Relaxed structures: Ir4Pd4GeSi7

Shear strain was applied to Ir4Pd4GeSi7 between [010] and [001]. The strain is the decrease of the right angle between them, in hundredths of a radian. Indices refer to the conventional cell of the ordered crystal (Pm). Only the atoms relaxed in the strained cells.

Ir4Pd4GeSi7 (Pm), relaxed in PBE (VASP):
{"group": "Pm", "cell": {"a": 6.147, "b": 3.499, "c": 11.135, "beta": 90.48}, "sites": [["Ge", "1a", 0.9182, 0, 0.6538], ["Ir", "1a", 0.2006, 0, 0.9991], ["Ir", "1a", 0.2936, 0, 0.2502], ["Ir", "1b", 0.8005, 0.5, 0.4934], ["Ir", "1b", 0.8011, 0.5, 0.0032], ["Pd", "1a", 0.2024, 0, 0.4983], ["Pd", "1a", 0.3105, 0, 0.7501], ["Pd", "1b", 0.6895, 0.5, 0.7567], ["Pd", "1b", 0.692, 0.5, 0.2478], ["Si", "1a", 0.5754, 0, 0.9212], ["Si", "1a", 0.5761, 0, 0.4074], ["Si", "1a", 0.9269, 0, 0.1545], ["Si", "1b", 0.0755, 0.5, 0.3357], ["Si", "1b", 0.0809, 0.5, 0.8525], ["Si", "1b", 0.4224, 0.5, 0.0869], ["Si", "1b", 0.4343, 0.5, 0.5891]]}

Ir4Pd4GeSi7 (Pm), +1.5% shear strain between [010] and [001], relaxed in r2SCAN (VASP):
16
Lattice="-0.0004 -0.0483 6.099 3.5282 0.0259 0 0.0841 10.9563 0.0042" pbc="T T T"
Si 1.793 3.684 0.465
Si 1.845 9.355 0.513
Pd 3.569 5.494 1.243
Ir 3.609 10.953 1.229
Ir 0.034 2.741 1.781
Pd 0.069 8.195 1.891
Si 1.76 0.938 2.564
Si 1.808 6.44 2.639
Si 0.04 4.438 3.525
Si 0.085 10.074 3.523
Pd 1.786 2.698 4.223
Pd 1.816 8.244 4.237
Ir 1.762 -0.005 4.878
Ir 1.804 5.404 4.87
Si 3.539 1.67 5.643
Ge 3.576 7.148 5.601

Ir4Pd4GeSi7 (Pm), +1.5% shear strain between [010] and [001], relaxed in PBE (VASP):
16
Lattice="-0.0004 -0.0517 6.1464 3.4995 0.0263 0 0.0834 11.1336 -0.0004" pbc="T T T"
Si 1.777 3.746 0.464
Si 1.83 9.501 0.497
Pd 3.539 5.564 1.244
Ir 3.58 11.14 1.232
Ir 0.032 2.771 1.804
Pd 0.068 8.336 1.908
Si 1.746 0.958 2.597
Si 1.792 6.549 2.669
Si 0.039 4.506 3.541
Si 0.084 10.227 3.536
Pd 1.804 8.402 4.237
Pd 1.772 2.736 4.253
Ir 1.748 0.007 4.923
Ir 1.789 5.465 4.92
Ge 3.548 7.259 5.644
Si 3.511 1.699 5.697

Ir4Pd4GeSi7 (Pm), +3% shear strain between [010] and [001], relaxed in r2SCAN (VASP):
16
Lattice="-0.0008 -0.0483 6.099 3.5282 0.0517 0 0.1682 10.9563 0.0042" pbc="T T T"
Si 1.822 3.697 0.465
Si 1.926 9.368 0.513
Pd 3.61 5.521 1.244
Ir 3.691 10.98 1.229
Ir 0.068 2.743 1.78
Pd 0.137 8.196 1.891
Si 1.755 0.948 2.564
Si 1.851 6.451 2.64
Si 0.079 4.439 3.525
Si 0.171 10.076 3.522
Pd 1.809 2.71 4.222
Pd 1.868 8.256 4.237
Ir 1.761 0.008 4.877
Ir 1.844 5.416 4.871
Si 3.55 1.697 5.643
Ge 3.624 7.174 5.602

Ir4Pd4GeSi7 (Pm), +3% shear strain between [010] and [001], relaxed in PBE (VASP):
16
Lattice="-0.0008 -0.0517 6.1464 3.4995 0.0525 0 0.1668 11.1336 -0.0004" pbc="T T T"
Si 1.804 3.759 0.463
Si 1.909 9.514 0.496
Pd 3.579 5.592 1.245
Ir 3.661 11.167 1.232
Ir 0.064 2.774 1.804
Pd 0.136 8.337 1.909
Si 1.741 0.968 2.597
Si 1.834 6.561 2.671
Si 0.078 4.507 3.541
Si 0.169 10.229 3.535
Pd 1.859 8.413 4.237
Pd 1.794 2.748 4.252
Ir 1.746 0.019 4.923
Ir 1.828 5.477 4.921
Ge 3.597 7.286 5.645
Si 3.522 1.726 5.698

Ir4Pd4GeSi7 (Pm), +4.5% shear strain between [010] and [001], relaxed in r2SCAN (VASP):
16
Lattice="-0.0012 -0.0483 6.099 3.5282 0.0776 0 0.2523 10.9563 0.0042" pbc="T T T"
Si 1.85 3.709 0.464
Si 2.007 9.381 0.512
Pd 3.651 5.549 1.244
Ir 3.772 11.007 1.227
Ir 0.102 2.746 1.779
Pd 0.206 8.198 1.892
Si 1.75 0.956 2.565
Si 1.894 6.461 2.642
Si 0.119 4.441 3.525
Si 0.256 10.078 3.521
Pd 1.831 2.721 4.221
Pd 1.92 8.265 4.237
Ir 1.76 0.019 4.876
Ir 1.884 5.427 4.872
Si 3.562 1.724 5.644
Ge 3.671 7.202 5.604

Ir4Pd4GeSi7 (Pm), +4.5% shear strain between [010] and [001], relaxed in PBE (VASP):
16
Lattice="-0.0012 -0.0517 6.1464 3.4995 0.0788 0 0.2502 11.1336 -0.0004" pbc="T T T"
Si 1.832 3.771 0.462
Si 1.989 9.528 0.495
Pd 3.618 5.621 1.245
Ir 3.742 11.195 1.231
Ir 0.096 2.777 1.803
Pd 0.205 8.34 1.909
Si 1.737 0.977 2.598
Si 1.876 6.57 2.673
Si 0.118 4.509 3.54
Si 0.253 10.231 3.534
Pd 1.914 8.423 4.237
Pd 1.816 2.759 4.251
Ir 1.745 0.03 4.922
Ir 1.867 5.488 4.922
Ge 3.647 7.314 5.647
Si 3.534 1.754 5.699
